Relaxed structures: TaZn7

In TaZn7, every Ta atom was replaced by Ti, Hf or W. Each began in the structure of TaZn7, and the atoms and the lattice relaxed within its symmetry.

TaZn7 (Fm-3m), relaxed in PBEsol (VASP):
{"group": "Fm-3m", "cell": {"a": 7.762}, "sites": [["Ta", "4a", 0, 0, 0], ["Zn", "4b", 0, 0, 0.5], ["Zn", "24d", 0, 0.25, 0.25]]}

TaZn7 (Fm-3m), relaxed in LDA (GPAW):
{"group": "Fm-3m", "cell": {"a": 7.653}, "sites": [["Ta", "4a", 0, 0, 0], ["Zn", "4b", 0, 0, 0.5], ["Zn", "24d", 0, 0.25, 0.25]]}

TaZn7 (Fm-3m), relaxed in rMS-RPBEl (VASP):
{"group": "Fm-3m", "cell": {"a": 7.8}, "sites": [["Ta", "4a", 0, 0, 0], ["Zn", "4b", 0, 0, 0.5], ["Zn", "24d", 0, 0.25, 0.25]]}

TaZn7 (Fm-3m), relaxed in HSE06 (VASP):
{"group": "Fm-3m", "cell": {"a": 7.879}, "sites": [["Ta", "4a", 0, 0, 0], ["Zn", "4b", 0, 0, 0.5], ["Zn", "24d", 0, 0.25, 0.25]]}

TaZn7 (Fm-3m), relaxed in HSEsol (VASP):
{"group": "Fm-3m", "cell": {"a": 7.781}, "sites": [["Ta", "4a", 0, 0, 0], ["Zn", "4b", 0, 0, 0.5], ["Zn", "24d", 0, 0.25, 0.25]]}

TaZn7 (Fm-3m), relaxed in AM05 (SIESTA):
{"group": "Fm-3m", "cell": {"a": 7.684}, "sites": [["Ta", "4a", 0, 0, 0], ["Zn", "4b", 0, 0, 0.5], ["Zn", "24d", 0, 0.25, 0.25]]}

TiZn7 (Fm-3m), relaxed in r2SCAN (GPAW):
{"group": "Fm-3m", "cell": {"a": 7.774}, "sites": [["Ti", "4a", 0, 0, 0], ["Zn", "4b", 0, 0, 0.5], ["Zn", "24d", 0, 0.25, 0.25]]}

TiZn7 (Fm-3m), relaxed in rMS-RPBEl (VASP):
{"group": "Fm-3m", "cell": {"a": 7.787}, "sites": [["Ti", "4a", 0, 0, 0], ["Zn", "4b", 0, 0, 0.5], ["Zn", "24d", 0, 0.25, 0.25]]}

TiZn7 (Fm-3m), relaxed in HSE06 (VASP):
{"group": "Fm-3m", "cell": {"a": 7.87}, "sites": [["Ti", "4a", 0, 0, 0], ["Zn", "4b", 0, 0, 0.5], ["Zn", "24d", 0, 0.25, 0.25]]}

TiZn7 (Fm-3m), relaxed in AM05 (SIESTA):
{"group": "Fm-3m", "cell": {"a": 7.662}, "sites": [["Ti", "4a", 0, 0, 0], ["Zn", "4b", 0, 0, 0.5], ["Zn", "24d", 0, 0.25, 0.25]]}

HfZn7 (Fm-3m), unstable to distortion according to a learned potential, relaxed in PBEsol (VASP):
{"group": "Fm-3m", "cell": {"a": 7.898}, "sites": [["Hf", "4a", 0, 0, 0], ["Zn", "4b", 0, 0, 0.5], ["Zn", "24d", 0, 0.25, 0.25]]}

HfZn7 (Fm-3m), unstable to distortion according to a learned potential, relaxed in rMS-RPBEl (VASP):
{"group": "Fm-3m", "cell": {"a": 7.962}, "sites": [["Hf", "4a", 0, 0, 0], ["Zn", "4b", 0, 0, 0.5], ["Zn", "24d", 0, 0.25, 0.25]]}

HfZn7 (Fm-3m), unstable to distortion according to a learned potential, relaxed in HSE06 (VASP):
{"group": "Fm-3m", "cell": {"a": 8.043}, "sites": [["Hf", "4a", 0, 0, 0], ["Zn", "4b", 0, 0, 0.5], ["Zn", "24d", 0, 0.25, 0.25]]}

HfZn7 (Fm-3m), unstable to distortion according to a learned potential, relaxed in AM05 (SIESTA):
{"group": "Fm-3m", "cell": {"a": 7.825}, "sites": [["Hf", "4a", 0, 0, 0], ["Zn", "4b", 0, 0, 0.5], ["Zn", "24d", 0, 0.25, 0.25]]}

WZn7 (Fm-3m), relaxed in PBEsol (VASP):
{"group": "Fm-3m", "cell": {"a": 7.671}, "sites": [["W", "4a", 0, 0, 0], ["Zn", "4b", 0, 0, 0.5], ["Zn", "24d", 0, 0.25, 0.25]]}

WZn7 (Fm-3m), relaxed in LDA (GPAW):
{"group": "Fm-3m", "cell": {"a": 7.565}, "sites": [["W", "4a", 0, 0, 0], ["Zn", "4b", 0, 0, 0.5], ["Zn", "24d", 0, 0.25, 0.25]]}

WZn7 (Fm-3m), relaxed in rMS-RPBEl (VASP):
{"group": "Fm-3m", "cell": {"a": 7.714}, "sites": [["W", "4a", 0, 0, 0], ["Zn", "4b", 0, 0, 0.5], ["Zn", "24d", 0, 0.25, 0.25]]}

WZn7 (Fm-3m), relaxed in HSE06 (VASP):
{"group": "Fm-3m", "cell": {"a": 7.782}, "sites": [["W", "4a", 0, 0, 0], ["Zn", "4b", 0, 0, 0.5], ["Zn", "24d", 0, 0.25, 0.25]]}

WZn7 (Fm-3m), relaxed in HSEsol (VASP):
{"group": "Fm-3m", "cell": {"a": 7.69}, "sites": [["W", "4a", 0, 0, 0], ["Zn", "4b", 0, 0, 0.5], ["Zn", "24d", 0, 0.25, 0.25]]}

WZn7 (Fm-3m), relaxed in AM05 (SIESTA):
{"group": "Fm-3m", "cell": {"a": 7.608}, "sites": [["W", "4a", 0, 0, 0], ["Zn", "4b", 0, 0, 0.5], ["Zn", "24d", 0, 0.25, 0.25]]}
